Relaxed structures: HfMoO5

A uniaxial stress strained HfMoO5 along [010]. Positive strain is tensile. Indices refer to the conventional cell of the ordered crystal (Pmn21). The atoms and the rest of the lattice relaxed, so that the only stress is the imposed one.

HfMoO5 (Pmn21), relaxed in PBE (VASP):
{"group": "Pmn2_1", "cell": {"a": 3.857, "b": 3.969, "c": 13.26}, "sites": [["Hf", "2a", 0, 0.9944, 0.1489], ["Mo", "2a", 0, 0.9123, 0.8542], ["O", "2a", 0, 0.0248, 0.3275], ["O", "2a", 0, 0.4775, 0.8508], ["O", "2a", 0, 0.4948, 0.13], ["O", "2a", 0, 0.9819, 0.9858], ["O", "2a", 0, 0.997, 0.7028]]}

HfMoO5 (Pmn21), -1.2% uniaxial strain along [010], relaxed in PBE (VASP):
{"group": "Pmn2_1", "cell": {"a": 3.858, "b": 3.922, "c": 13.314}, "sites": [["Hf", "2a", 0, 0.995, 0.1501], ["Mo", "2a", 0, 0.9176, 0.8551], ["O", "2a", 0, 0.0225, 0.3275], ["O", "2a", 0, 0.4763, 0.8508], ["O", "2a", 0, 0.4951, 0.1271], ["O", "2a", 0, 0.9825, 0.986], ["O", "2a", 0, 0.9969, 0.7033]]}

HfMoO5 (Pmn21), +1.2% uniaxial strain along [010], relaxed in PBE (VASP):
{"group": "Pmn2_1", "cell": {"a": 3.855, "b": 4.017, "c": 13.212}, "sites": [["Hf", "2a", 0, 0.9934, 0.1478], ["Mo", "2a", 0, 0.9075, 0.8534], ["O", "2a", 0, 0.0269, 0.3274], ["O", "2a", 0, 0.4791, 0.8507], ["O", "2a", 0, 0.4944, 0.1328], ["O", "2a", 0, 0.9814, 0.9856], ["O", "2a", 0, 0.9973, 0.7023]]}

HfMoO5 (Pmn21), +2.4% uniaxial strain along [010], relaxed in PBE (VASP):
{"group": "Pmn2_1", "cell": {"a": 3.853, "b": 4.065, "c": 13.17}, "sites": [["Hf", "2a", 0, 0.9918, 0.147], ["Mo", "2a", 0, 0.9032, 0.8527], ["O", "2a", 0, 0.0286, 0.3273], ["O", "2a", 0, 0.481, 0.8507], ["O", "2a", 0, 0.4942, 0.1351], ["O", "2a", 0, 0.9811, 0.9854], ["O", "2a", 0, 0.9976, 0.7018]]}

HfMoO5 (Pmn21), +2.4% uniaxial strain along [010], other dimensions held, relaxed in PBE (VASP):
{"group": "Pmn2_1", "cell": {"a": 3.857, "b": 4.065, "c": 13.26}, "sites": [["Hf", "2a", 0, 0.9924, 0.1471], ["Mo", "2a", 0, 0.9061, 0.853], ["O", "2a", 0, 0.0265, 0.3271], ["O", "2a", 0, 0.4836, 0.8508], ["O", "2a", 0, 0.4945, 0.1346], ["O", "2a", 0, 0.9818, 0.9851], ["O", "2a", 0, 0.9977, 0.7023]]}
